Relaxed structures: Pt2Ni3

In Pt2Ni3, a fraction x of the Pt atoms was replaced by Pd. Every composition used one cell of 10 atoms with 4 of these sites, and the atoms and the lattice relaxed.

Pt2Ni3 (Pm), spin-polarized, relaxed in r2SCAN:
{"group": "Pm", "cell": {"a": 6.35, "b": 2.677, "c": 7.755, "beta": 104.18}, "sites": [["Ni", "1a", 0.0027, 0, 0.0008], ["Ni", "1a", 0.4395, 0, 0.2145], ["Ni", "1a", 0.628, 0, 0.8171], ["Ni", "1a", 0.8205, 0, 0.4], ["Ni", "1b", 0.721, 0.5, 0.1057], ["Ni", "1b", 0.9109, 0.5, 0.7249], ["Pt", "1a", 0.2035, 0, 0.6125], ["Pt", "1b", 0.1118, 0.5, 0.2902], ["Pt", "1b", 0.326, 0.5, 0.9274], ["Pt", "1b", 0.54, 0.5, 0.5105]]}

Pt2Ni3 (Pm), spin-polarized, relaxed in PBEsol:
{"group": "Pm", "cell": {"a": 6.308, "b": 2.657, "c": 7.66, "beta": 104.1}, "sites": [["Ni", "1a", 0.4422, 0, 0.2155], ["Ni", "1a", 0.6246, 0, 0.8183], ["Ni", "1a", 0.8226, 0, 0.4015], ["Ni", "1a", 0.9983, 0, 0.9989], ["Ni", "1b", 0.7208, 0.5, 0.1063], ["Ni", "1b", 0.9123, 0.5, 0.7202], ["Pt", "1a", 0.2069, 0, 0.6123], ["Pt", "1b", 0.116, 0.5, 0.2895], ["Pt", "1b", 0.3205, 0.5, 0.9282], ["Pt", "1b", 0.5398, 0.5, 0.5129]]}

PdPt3Ni6 (Pm), spin-polarized, relaxed in PBEsol:
{"group": "Pm", "cell": {"a": 6.3, "b": 2.649, "c": 7.648, "beta": 104.02}, "sites": [["Ni", "1a", 0.4415, 0, 0.2164], ["Ni", "1a", 0.6235, 0, 0.8182], ["Ni", "1a", 0.8237, 0, 0.4017], ["Ni", "1a", 0.999, 0, 0.9976], ["Ni", "1b", 0.721, 0.5, 0.1066], ["Ni", "1b", 0.9112, 0.5, 0.7206], ["Pd", "1a", 0.2077, 0, 0.6122], ["Pt", "1b", 0.116, 0.5, 0.2896], ["Pt", "1b", 0.3207, 0.5, 0.9277], ["Pt", "1b", 0.5398, 0.5, 0.513]]}

PdPtNi3 (Pm), spin-polarized, relaxed in PBEsol:
{"group": "Pm", "cell": {"a": 6.3, "b": 2.647, "c": 7.611, "beta": 103.66}, "sites": [["Ni", "1a", 0.4459, 0, 0.2167], ["Ni", "1a", 0.6254, 0, 0.8199], ["Ni", "1a", 0.8239, 0, 0.4006], ["Ni", "1a", 0.9951, 0, 0.9972], ["Ni", "1b", 0.7208, 0.5, 0.1081], ["Ni", "1b", 0.9102, 0.5, 0.7181], ["Pd", "1b", 0.3197, 0.5, 0.928], ["Pd", "1b", 0.5371, 0.5, 0.5146], ["Pt", "1a", 0.2056, 0, 0.6127], ["Pt", "1b", 0.1206, 0.5, 0.2875]]}

Pd3PtNi6 (Pm), spin-polarized, relaxed in PBEsol:
{"group": "Pm", "cell": {"a": 6.314, "b": 2.639, "c": 7.569, "beta": 103.34}, "sites": [["Ni", "1a", 0.4519, 0, 0.2177], ["Ni", "1a", 0.6227, 0, 0.8208], ["Ni", "1a", 0.8258, 0, 0.4022], ["Ni", "1a", 0.9906, 0, 0.9942], ["Ni", "1b", 0.7228, 0.5, 0.1092], ["Ni", "1b", 0.9086, 0.5, 0.7154], ["Pd", "1b", 0.1242, 0.5, 0.286], ["Pd", "1b", 0.3168, 0.5, 0.9311], ["Pd", "1b", 0.5354, 0.5, 0.5145], ["Pt", "1a", 0.2053, 0, 0.6126]]}

Pd2Ni3 (Pm), spin-polarized, relaxed in PBEsol:
{"group": "Pm", "cell": {"a": 6.311, "b": 2.63, "c": 7.556, "beta": 103.21}, "sites": [["Ni", "1a", 0.4512, 0, 0.2185], ["Ni", "1a", 0.6229, 0, 0.8208], ["Ni", "1a", 0.8263, 0, 0.4029], ["Ni", "1a", 0.9917, 0, 0.9928], ["Ni", "1b", 0.7231, 0.5, 0.1095], ["Ni", "1b", 0.9071, 0.5, 0.7155], ["Pd", "1a", 0.2057, 0, 0.6125], ["Pd", "1b", 0.1233, 0.5, 0.286], ["Pd", "1b", 0.3177, 0.5, 0.9305], ["Pd", "1b", 0.5351, 0.5, 0.5147]]}
